Relaxed structures: HfTiN2

In HfTiN2, a fraction x of the Ti atoms was replaced by Mo. Every composition used one cell of 12 atoms with 3 of these sites, and the atoms and the lattice relaxed.

HfTiN2 (P-6m2), relaxed in LDA (Quantum ESPRESSO):
{"group": "P-6m2", "cell": {"a": 2.997, "c": 5.176}, "sites": [["Hf", "1e", "2/3", "1/3", 0], ["N", "2g", 0, 0, 0.2592], ["Ti", "1d", "1/3", "2/3", 0.5]]}

HfMoN2 (P-6m2), relaxed in LDA (Quantum ESPRESSO):
{"group": "P-6m2", "cell": {"a": 2.953, "c": 5.446}, "sites": [["Hf", "1c", "1/3", "2/3", 0], ["Mo", "1f", "2/3", "1/3", 0.5], ["N", "2g", 0, 0, 0.2603]]}
